Tetragonal RaCrS2 from first principles

The starting structure is a calculated one, made by putting other elements into a structure from the Materials Project or the Crystallography Open Database, with its cell estimated from like compounds, by learned potentials and a fit to DFT's volumes.

r2SCAN: meta-GGA DFT (our DFT code), gave the structure
PBEsol: plane-wave DFT (our DFT code), relaxed for itself

Computing times, on virtual CPUs of a shared AMD EPYC server
Method | k-points | One run
r2SCAN (our DFT code) | 8×8×4 | 1.8 min on 2 CPUs
r2SCAN (VASP) | 8×8×4 | not given
PBEsol (our DFT code) | 8×8×4 | 2.1 min on 1 CPU
r2SCAN (our DFT code, second run) | 8×8×4 | 2.2 min on 2 CPUs
HSE06 (our DFT code) | 8×8×4 | 4.3 min on 16 CPUs
One run is the wall time to compute the 8-atom cell from scratch, at fixed geometry with those k-points, plus any analysis of its bands, orbitals and charges, which differs between methods.

The formation energy's elemental references include the S8 molecule. The density of states is a broadened average over interpolated bands, and can be 20% or more from the value at the Fermi level itself. Bulk RaCrS2 was computed with parallel spins. At its relaxed geometry under PBEsol, the lower of two antiparallel starts ends within 15 meV per magnetic atom, so the true order is left open.

The crystal is tetragonal (P4/nmm). Its primitive cell in POSCAR format:
RaCrS2
1.0
4.678 0 0
0 4.678 0
0 0 9.313
S Cr Ra
4 2 2
Direct
0 0 0
0.5 0.5 0
0.5 0 0.6558
0 0.5 0.3442
0.5 0 0.9182
0 0.5 0.0818
0.5 0 0.3096
0 0.5 0.6904

At 0 K, PBEsol finds no imaginary vibration at the zone centre.

Property | r2SCAN | PBEsol
Formation energy (eV/atom) | −1.621 | −1.255
Spin moment per atom (μB) | 1.00 | 0.99
Volume per atom (Å³) | 25.47 | 24.03
Bulk modulus (GPa) | n/a | 56
Density of states at E_F (states/eV per atom) | 0.18 | 0.14
Shear modulus (GPa) | n/a | 30
Debye temperature from elasticity (K) | n/a | 258
Highest phonon at Γ (cm⁻¹) | n/a | 320

It has no band gap in r2SCAN, and the states at the Fermi level are mainly Cr d.